SrCaCd4As4 (C2/m)

This crystal was derived from CaCd2Sb2 (P-3m1) by replacing 50% of the Ca by Sr in an ordered pattern, then replacing Sb by As.

Method
r2SCAN: meta-GGA DFT (our DFT code), gave the structure
PBEsol: plane-wave DFT (our DFT code), relaxed for itself
PET-OMAD-S: machine-learned potential, relaxed for itself
optB88-vdW: plane-wave DFT (VASP), at the r2SCAN geometry

Computing times, on virtual CPUs of a shared Intel Xeon (Granite Rapids) server
Method | k-points | One run
r2SCAN (our DFT code) | 7×4×7 | 3.7 min on 1 CPU
r2SCAN (VASP) | 7×4×7 | not given
PBEsol (our DFT code) | 7×4×7 | 86 s on 1 CPU
optB88-vdW (VASP) | 7×4×7 | not given
PET-OMAD-S | n/a | under 1 s on 1 CPU
One run is the wall time to compute the 10-atom cell from scratch, at fixed geometry with those k-points, plus any analysis of its bands, orbitals and charges, which differs between methods.

Properties
Property | Method and value
Band gap (eV) | r2SCAN gives 0.70, PBEsol gives 0.21, optB88-vdW gives 0.15
Formation energy (eV/atom) | r2SCAN gives −0.767, PBEsol gives −0.604, PET-OMAD-S gives −0.607
Volume per atom (Å³) | r2SCAN gives 25.07, PBEsol gives 24.23, PET-OMAD-S gives 24.27
Bulk modulus (GPa) | PBEsol gives 54, PET-OMAD-S gives 51
Harmonic-mean electron mass (m_e) | r2SCAN gives 0.072
Harmonic-mean hole mass (m_e) | r2SCAN gives 0.13
Shear modulus (GPa) | PBEsol gives 31, PET-OMAD-S gives 29
Debye temperature from elasticity (K) | PBEsol gives 260, PET-OMAD-S gives 251
Highest TO phonon at Γ (cm⁻¹) | PBEsol gives 189, PET-OMAD-S gives 190

In r2SCAN the gap is direct; the valence edge is mainly As p; the conduction edge is mainly As s and Cd s.

Stability
At 0 K, PBEsol finds no imaginary vibration at the zone centre.

Structure
Monoclinic, C2/m (No. 12), with a = 16.552 Å, b = 4.447 Å, c = 7.693 Å, β = 117.7°
Sr 2a (0, 0, 0)
Ca 2d (0, 1/2, 1/2)
Cd 4i (0.1842, 0, 0.517), 4i (0.6830, 0, 0.017)
As 4i (0.6224, 0, 0.293), 4i (0.1224, 0, 0.785)